Monoclinic Sr2TlTaO6 from first principles

This crystal was derived from Sr2InTaO6 (C2/m) by replacing In by Tl.

Method
The geometry is from PBEsol (VASP, 520 eV cutoff) under symmetry constraints. Single-point runs followed with the hybrid HSE06 (VASP). Values from the machine-learned potential MACE-MPA-0 follow a separate relaxation.

Computing times, on virtual CPUs of a shared AMD EPYC server
Method | k-points | One run
PBEsol (VASP) | 5×5×5 | 5.2 min on 1 CPU
r2SCAN (VASP) | 5×5×5 | 3.3 min on 4 CPUs
TASK (VASP) | 5×5×5 | 4.4 min on 2 CPUs
TPSSh (VASP) | 3×3×3 | 6.5 min on 16 CPUs
HSE06 (VASP) | 3×3×3 | 7.8 min on 16 CPUs
HSE06+BSE (VASP) | 5×5×5 | 29 min on 16 CPUs
MACE-MPA-0 | n/a | under 1 s on 1 CPU
One run is the wall time to compute the 10-atom cell from scratch, at fixed geometry with those k-points, plus any analysis of its bands, orbitals and charges, which differs between methods. The time of a method with +BSE in its name includes its semilocal bands and screening, but not the run whose gap it borrows.

A machine-learned potential finds that this structure, once disturbed, distorts and gains at least 12 meV per atom. Spin-orbit coupling is left out of the properties listed below, though the crystal holds Tl. A static permittivity above about 25 can be sensitive to the pseudopotential for Ta. Programs then differ by 10 to 40%, and two that agree can share an error.

Structure
The crystal is monoclinic (C2/m). Its primitive cell in POSCAR format:
Sr2TlTaO6
1.0
5.0045 -2.9019 0.0149
5.0045 2.9019 0.0149
-3.3702 0 4.795
O Sr Tl Ta
6 2 1 1
Direct
0.2685 0.2685 0.174
0.7315 0.7315 0.826
0.7927 0.3156 0.3219
0.2073 0.6844 0.6781
0.6844 0.2073 0.6781
0.3156 0.7927 0.3219
0.2484 0.2484 0.7337
0.7516 0.7516 0.2663
0 0 0
0.5 0.5 0.5

Properties
Property | PBEsol | HSE06 | MACE-MPA-0
Band gap (eV) | 2.11 | 3.56 | n/a
Formation energy (eV/atom) | −2.526 | n/a | −2.588
Volume per atom (Å³) | 13.96 | n/a | 14.57
Mean static permittivity | 40.9 | n/a | n/a
Bulk modulus (GPa) | 141 | n/a | 127

In PBEsol the gap is indirect; the valence edge is mainly O p; the conduction edge is mainly Tl s and Ta d. Excitons were added by the Bethe-Salpeter equation (HSE06+BSE, in VASP), on r2SCAN bands moved rigidly to the gap of HSE06. The equation's k-mesh and limited bands can put its refractive index 5% off, or 10% near the absorption edge. HSE06's gap is often 1 to 3 eV too narrow in a wide-gap crystal, and about 1 eV in a thin film, which puts the excitons too low by as much, and an index up to 15% too high. In HSE06+BSE, the mean refractive index at 589 nm is 2.29.

Stability
At 0 K, PBEsol finds no imaginary vibration at the zone centre, though MACE-MPA-0 finds it unstable, with imaginary vibration in a supercell of 80 atoms (down to 79i cm⁻¹).